CsGeN (P4/nmm)

This crystal was built from KCN (Pmmn) by replacing K by Cs, then replacing C by Ge.

Method
Structure relaxed by HSE06 in our DFT code. Relaxed separately: r2SCAN (our DFT code) and r2SCAN+SOC (our DFT code).

Computing times, on virtual CPUs of a shared AMD EPYC server
Method | k-points | One run
HSE06 (our DFT code) | 6×4×5 | 76 s on 2 CPUs
HSE06 (VASP) | 4×3×3 | not given
r2SCAN (our DFT code) | 6×4×5 | 42 s on 1 CPU
r2SCAN+SOC (our DFT code) | 6×4×5 | 1.8 min on 1 CPU
r2SCAN-L (VASP) | 6×4×5 | not given
DD-r2SCANH (our DFT code) | 3×2×3 | 51 s on 1 CPU
One run is the wall time to compute the 6-atom cell from scratch, at fixed geometry with those k-points, plus any analysis of its bands, orbitals and charges, which differs between methods. One run of DD-r2SCANH (our DFT code) leaves out the run for its permittivity. Semilocal runs correct the energies, forces and stresses of HSE06 (VASP) for a coarse k-mesh, and a single run's time leaves them out.

An atom moved by 1.5 Å as the cell relaxed, so its bonds may not be those that it was built with. The cell's proportions changed by 44% as it relaxed.

Structure
The crystal is tetragonal (P4/nmm). Its primitive cell in POSCAR format:
CsGeN
1.0
5.8074 0 0
0 5.8074 0
0 0 6.3388
Ge N Cs
2 2 2
Direct
0.5 0 0.4729
0 0.5 0.5271
0.5 0 0.2092
0 0.5 0.7908
0.5 0.5 0
0 0 0

Cs has 4 N at 3.19 Å.

Properties
Band gap (eV): HSE06 gives 3.35, r2SCAN gives 2.65, r2SCAN+SOC gives 2.65
Formation energy (eV/atom): HSE06 gives 0.248, r2SCAN gives 0.095, r2SCAN+SOC gives 0.095
Volume per atom (Å³): HSE06 gives 35.63, r2SCAN gives 33.64, r2SCAN+SOC gives 33.62
Harmonic-mean hole mass (m_e): HSE06 gives 2.38, r2SCAN gives 2.27, r2SCAN+SOC gives 2.30

In HSE06 the gap is indirect. In VASP, HSE06 gives a formation energy of 0.207 eV/atom. Local-orbital LDA in the program CP2K disagrees on the volume per atom, giving 29.07 Å³. The hybrid DD-r2SCANH in our DFT code disagrees on the band gap, giving 4.74 eV.

Stability
At 0 K, PBEsol in our DFT code finds no imaginary vibration at the zone centre. In HSE06 it is unstable against its elements.